Crystal record: Pb2SnS2Te (I4mm)

This crystal was modelled from Pb2CdS2Te (I4mm; itself made from PbS by substitution) by replacing Cd by Sn.

PBE: plane-wave DFT (VASP), gave the structure
MACE-MPA-0: machine-learned potential, relaxed for itself

Computing times, on virtual CPUs of a shared server
Method | k-points | One run
PBE (VASP) | 9×9×9 | 4 min on 1 CPU
MACE-MPA-0 | n/a | under 1 s on 1 CPU
One run is the wall time to compute the 6-atom cell from scratch, at fixed geometry with those k-points, plus any analysis of its bands, orbitals and charges, which differs between methods.

A machine-learned potential finds that this structure, once disturbed, distorts and gains at least 15 meV per atom. Spin-orbit coupling is left out of the properties listed below, though the crystal holds Pb and Te. The formation energy's elemental references include the S8 molecule. In PBE, the conduction edge lies off the points of symmetry and was only roughly located, which at times puts the electron mass 10% or more off. In PBE, the valence edge lies off the points of symmetry and was only roughly located, which at times puts the hole mass 10% or more off.

The crystal is tetragonal (I4mm). Its primitive cell in JSON:
{"lattice_angstrom": [[0.0, -4.2744, 0.0], [-4.2744, 0.0, 0.0], [2.1372, -2.1372, -10.1137]], "species": ["S", "S", "Sn", "Te", "Pb", "Pb"], "fractional": [[0.8255, 0.1745, 0.3491], [0.1915, 0.8085, 0.6171], [0.3199, 0.6801, 0.3601], [0.5186, 0.4814, 0.9628], [0.9678, 0.0322, 0.0643], [0.6767, 0.3233, 0.6466]]}

Sn has 5 S at 2.60 to 3.02 Å.

Property | PBE | MACE-MPA-0
Band gap (eV) | 0.67 | n/a
Formation energy (eV/atom) | −0.410 | −0.417
Volume per atom (Å³) | 30.80 | 30.78
Harmonic-mean electron mass (m_e) | 0.203 | n/a
Harmonic-mean hole mass (m_e) | 0.29 | n/a

In PBE the gap is indirect; the valence edge is mainly Te p; the conduction edge is mainly Pb p and Sn p.

At 0 K, MACE-MPA-0 finds it unstable, with imaginary vibration at the zone centre (down to 76i cm⁻¹).